Relaxed structures: WPt9In2

In WPt9In2, one Pt atom in 18 (site 3 of 4) was replaced by Al, Co or Pd. All runs used one cell of 24 atoms, in which the atoms and the lattice relaxed.

WPt9In2 (P4/mmm), relaxed in PBEsol (our DFT code):
{"group": "P4/mmm", "cell": {"a": 3.967, "c": 11.939}, "sites": [["In", "2g", 0, 0, 0.3349], ["Pt", "1c", 0.5, 0.5, 0], ["Pt", "2e", 0, 0.5, 0.5], ["Pt", "2h", 0.5, 0.5, 0.3285], ["Pt", "4i", 0, 0.5, 0.1564], ["W", "1a", 0, 0, 0]]}

WPt9In2 (P4/mmm), relaxed in SOGGA (VASP):
{"group": "P4/mmm", "cell": {"a": 3.953, "c": 11.887}, "sites": [["In", "2g", 0, 0, 0.3347], ["Pt", "1c", 0.5, 0.5, 0], ["Pt", "2e", 0, 0.5, 0.5], ["Pt", "2h", 0.5, 0.5, 0.3287], ["Pt", "4i", 0, 0.5, 0.1567], ["W", "1a", 0, 0, 0]]}

WPt9In2 (P4/mmm), relaxed in r2SCAN+rVV10 (our DFT code):
{"group": "P4/mmm", "cell": {"a": 3.973, "c": 11.949}, "sites": [["In", "2g", 0, 0, 0.3351], ["Pt", "1c", 0.5, 0.5, 0], ["Pt", "2e", 0, 0.5, 0.5], ["Pt", "2h", 0.5, 0.5, 0.3284], ["Pt", "4i", 0, 0.5, 0.1563], ["W", "1a", 0, 0, 0]]}

WPt9In2 (P4/mmm), relaxed in HSE06 (our DFT code):
{"group": "P4/mmm", "cell": {"a": 3.977, "c": 11.987}, "sites": [["In", "2g", 0, 0, 0.3356], ["Pt", "1c", 0.5, 0.5, 0], ["Pt", "2e", 0, 0.5, 0.5], ["Pt", "2h", 0.5, 0.5, 0.3277], ["Pt", "4i", 0, 0.5, 0.155], ["W", "1a", 0, 0, 0]]}

Al substituting for Pt (site 3 of 4) in WPt9In2 (P4/mmm), 1 in 18, relaxed in r2SCAN (our DFT code):
{"group": "I4mm", "cell": {"a": 5.664, "c": 23.728}, "sites": [["Al", "2a", 0, 0, 0.1711], ["In", "4b", 0, 0.5, 0.1657], ["In", "4b", 0, 0.5, 0.3316], ["Pt", "2a", 0, 0, 0.001], ["Pt", "2a", 0, 0, 0.3341], ["Pt", "2a", 0, 0, 0.5012], ["Pt", "2a", 0, 0, 0.6639], ["Pt", "2a", 0, 0, 0.8363], ["Pt", "8c", 0.2483, 0.2483, 0.0809], ["Pt", "8c", 0.2492, 0.2492, 0.4221], ["Pt", "8c", 0.2492, 0.2492, 0.2466], ["W", "4b", 0, 0.5, 0.4998]]}

Al substituting for Pt (site 3 of 4) in WPt9In2 (P4/mmm), 1 in 18, relaxed in PBEsol (our DFT code):
{"group": "I4mm", "cell": {"a": 5.635, "c": 23.635}, "sites": [["Al", "2a", 0, 0, 0.1708], ["In", "4b", 0, 0.5, 0.1658], ["In", "4b", 0, 0.5, 0.3318], ["Pt", "2a", 0, 0, 0.0008], ["Pt", "2a", 0, 0, 0.334], ["Pt", "2a", 0, 0, 0.5009], ["Pt", "2a", 0, 0, 0.6639], ["Pt", "2a", 0, 0, 0.8363], ["Pt", "8c", 0.2486, 0.2486, 0.0807], ["Pt", "8c", 0.2492, 0.2492, 0.4219], ["Pt", "8c", 0.2495, 0.2495, 0.2469], ["W", "4b", 0, 0.5, 0.4998]]}

Al substituting for Pt (site 3 of 4) in WPt9In2 (P4/mmm), 1 in 18, relaxed in SOGGA (VASP):
{"group": "I4mm", "cell": {"a": 5.614, "c": 23.544}, "sites": [["Al", "2a", 0, 0, 0.1699], ["In", "4b", 0, 0.5, 0.166], ["In", "4b", 0, 0.5, 0.332], ["Pt", "2a", 0, 0, 0.0008], ["Pt", "2a", 0, 0, 0.3339], ["Pt", "2a", 0, 0, 0.5008], ["Pt", "2a", 0, 0, 0.6641], ["Pt", "2a", 0, 0, 0.8362], ["Pt", "8c", 0.2488, 0.2488, 0.0808], ["Pt", "8c", 0.2492, 0.2492, 0.4217], ["Pt", "8c", 0.2495, 0.2495, 0.2471], ["W", "4b", 0, 0.5, 0.4999]]}

Al substituting for Pt (site 3 of 4) in WPt9In2 (P4/mmm), 1 in 18, relaxed in r2SCAN+rVV10 (our DFT code):
{"group": "I4mm", "cell": {"a": 5.643, "c": 23.632}, "sites": [["Al", "2a", 0, 0, 0.1701], ["In", "4b", 0, 0.5, 0.1659], ["In", "4b", 0, 0.5, 0.3317], ["Pt", "2a", 0, 0, 0.0009], ["Pt", "2a", 0, 0, 0.334], ["Pt", "2a", 0, 0, 0.5012], ["Pt", "2a", 0, 0, 0.664], ["Pt", "2a", 0, 0, 0.8361], ["Pt", "8c", 0.2483, 0.2483, 0.0811], ["Pt", "8c", 0.2491, 0.2491, 0.2467], ["Pt", "8c", 0.2492, 0.2492, 0.4219], ["W", "4b", 0, 0.5, 0.4998]]}

Co substituting for Pt (site 3 of 4) in WPt9In2 (P4/mmm), 1 in 18, spin-polarized, relaxed in r2SCAN (our DFT code):
{"group": "I4mm", "cell": {"a": 5.625, "c": 23.924}, "sites": [["Co", "2a", 0, 0, 0.1648], ["In", "4b", 0, 0.5, 0.1668], ["In", "4b", 0, 0.5, 0.3315], ["Pt", "2a", 0, 0, 0.0011], ["Pt", "2a", 0, 0, 0.3345], ["Pt", "2a", 0, 0, 0.5003], ["Pt", "2a", 0, 0, 0.6644], ["Pt", "2a", 0, 0, 0.8366], ["Pt", "8c", 0.2487, 0.2487, 0.2478], ["Pt", "8c", 0.2493, 0.2493, 0.0801], ["Pt", "8c", 0.2497, 0.2497, 0.4223], ["W", "4b", 0, 0.5, 0.0005]]}

Co substituting for Pt (site 3 of 4) in WPt9In2 (P4/mmm), 1 in 18, spin-polarized, relaxed in PBEsol (our DFT code):
{"group": "I4mm", "cell": {"a": 5.588, "c": 23.82}, "sites": [["Co", "2a", 0, 0, 0.1648], ["In", "4b", 0, 0.5, 0.1668], ["In", "4b", 0, 0.5, 0.3316], ["Pt", "2a", 0, 0, 0.0008], ["Pt", "2a", 0, 0, 0.3349], ["Pt", "2a", 0, 0, 0.5006], ["Pt", "2a", 0, 0, 0.6645], ["Pt", "2a", 0, 0, 0.8359], ["Pt", "8c", 0.2483, 0.2483, 0.248], ["Pt", "8c", 0.2485, 0.2485, 0.0801], ["Pt", "8c", 0.2497, 0.2497, 0.422], ["W", "4b", 0, 0.5, 0.0006]]}

Co substituting for Pt (site 3 of 4) in WPt9In2 (P4/mmm), 1 in 18, spin-polarized, relaxed in SOGGA (VASP):
{"group": "I4mm", "cell": {"a": 5.567, "c": 23.725}, "sites": [["Co", "2a", 0, 0, 0.1649], ["In", "4b", 0, 0.5, 0.1667], ["In", "4b", 0, 0.5, 0.3318], ["Pt", "2a", 0, 0, 0.0007], ["Pt", "2a", 0, 0, 0.3347], ["Pt", "2a", 0, 0, 0.5006], ["Pt", "2a", 0, 0, 0.6646], ["Pt", "2a", 0, 0, 0.8358], ["Pt", "8c", 0.2483, 0.2483, 0.2481], ["Pt", "8c", 0.2485, 0.2485, 0.0802], ["Pt", "8c", 0.2497, 0.2497, 0.4218], ["W", "4b", 0, 0.5, 0.0006]]}

Co substituting for Pt (site 3 of 4) in WPt9In2 (P4/mmm), 1 in 18, spin-polarized, relaxed in r2SCAN+rVV10 (our DFT code):
{"group": "I4mm", "cell": {"a": 5.603, "c": 23.831}, "sites": [["Co", "2a", 0, 0, 0.1648], ["In", "4b", 0, 0.5, 0.1668], ["In", "4b", 0, 0.5, 0.3316], ["Pt", "2a", 0, 0, 0.001], ["Pt", "2a", 0, 0, 0.3345], ["Pt", "2a", 0, 0, 0.5003], ["Pt", "2a", 0, 0, 0.6645], ["Pt", "2a", 0, 0, 0.8364], ["Pt", "8c", 0.2487, 0.2487, 0.2478], ["Pt", "8c", 0.2492, 0.2492, 0.0803], ["Pt", "8c", 0.2497, 0.2497, 0.422], ["W", "4b", 0, 0.5, 0.0005]]}

Pd substituting for Pt (site 3 of 4) in WPt9In2 (P4/mmm), 1 in 18, relaxed in r2SCAN (our DFT code):
{"group": "I4mm", "cell": {"a": 5.632, "c": 24.046}, "sites": [["In", "4b", 0, 0.5, 0.1677], ["In", "4b", 0, 0.5, 0.3324], ["Pd", "2a", 0, 0, 0.1638], ["Pt", "2a", 0, 0, 0.0003], ["Pt", "2a", 0, 0, 0.3355], ["Pt", "2a", 0, 0, 0.4992], ["Pt", "2a", 0, 0, 0.6642], ["Pt", "2a", 0, 0, 0.8365], ["Pt", "8c", 0.2493, 0.2493, 0.5779], ["Pt", "8c", 0.2499, 0.2499, 0.9221], ["Pt", "8c", 0.2499, 0.2499, 0.75], ["W", "4b", 0, 0.5, 0.0002]]}

Pd substituting for Pt (site 3 of 4) in WPt9In2 (P4/mmm), 1 in 18, relaxed in PBEsol (our DFT code):
{"group": "I4mm", "cell": {"a": 5.602, "c": 23.924}, "sites": [["In", "4b", 0, 0.5, 0.1675], ["In", "4b", 0, 0.5, 0.3325], ["Pd", "2a", 0, 0, 0.164], ["Pt", "2a", 0, 0, 0.0003], ["Pt", "2a", 0, 0, 0.3354], ["Pt", "2a", 0, 0, 0.4994], ["Pt", "2a", 0, 0, 0.6643], ["Pt", "2a", 0, 0, 0.8362], ["Pt", "8c", 0.2494, 0.2494, 0.5781], ["Pt", "8c", 0.2499, 0.2499, 0.9218], ["Pt", "8c", 0.25, 0.25, 0.75], ["W", "4b", 0, 0.5, 0.0002]]}

Pd substituting for Pt (site 3 of 4) in WPt9In2 (P4/mmm), 1 in 18, relaxed in SOGGA (VASP):
{"group": "I4mm", "cell": {"a": 5.582, "c": 23.818}, "sites": [["In", "4b", 0, 0.5, 0.1674], ["In", "4b", 0, 0.5, 0.3326], ["Pd", "2a", 0, 0, 0.1641], ["Pt", "2a", 0, 0, 0.0003], ["Pt", "2a", 0, 0, 0.3353], ["Pt", "2a", 0, 0, 0.4994], ["Pt", "2a", 0, 0, 0.6645], ["Pt", "2a", 0, 0, 0.836], ["Pt", "8c", 0.2494, 0.2494, 0.5783], ["Pt", "8c", 0.2499, 0.2499, 0.9216], ["Pt", "8c", 0.25, 0.25, 0.75], ["W", "4b", 0, 0.5, 0.0002]]}

Pd substituting for Pt (site 3 of 4) in WPt9In2 (P4/mmm), 1 in 18, relaxed in r2SCAN+rVV10 (our DFT code):
{"group": "I4mm", "cell": {"a": 5.611, "c": 23.944}, "sites": [["In", "4b", 0, 0.5, 0.1676], ["In", "4b", 0, 0.5, 0.3325], ["Pd", "2a", 0, 0, 0.164], ["Pt", "2a", 0, 0, 0.0003], ["Pt", "2a", 0, 0, 0.3354], ["Pt", "2a", 0, 0, 0.4993], ["Pt", "2a", 0, 0, 0.6643], ["Pt", "2a", 0, 0, 0.8363], ["Pt", "8c", 0.2493, 0.2493, 0.5781], ["Pt", "8c", 0.2499, 0.2499, 0.9218], ["Pt", "8c", 0.25, 0.25, 0.75], ["W", "4b", 0, 0.5, 0.0002]]}

Pd substituting for Pt (site 3 of 4) in WPt9In2 (P4/mmm), 1 in 18, relaxed in HSE06 (our DFT code):
{"group": "I4mm", "cell": {"a": 5.617, "c": 24.024}, "sites": [["In", "4b", 0, 0.5, 0.1679], ["In", "4b", 0, 0.5, 0.3323], ["Pd", "2a", 0, 0, 0.1635], ["Pt", "2a", 0, 0, 0.0003], ["Pt", "2a", 0, 0, 0.3357], ["Pt", "2a", 0, 0, 0.499], ["Pt", "2a", 0, 0, 0.6639], ["Pt", "2a", 0, 0, 0.8368], ["Pt", "8c", 0.2492, 0.2492, 0.5774], ["Pt", "8c", 0.2498, 0.2498, 0.7501], ["Pt", "8c", 0.2499, 0.2499, 0.9225], ["W", "4b", 0, 0.5, 0.0002]]}
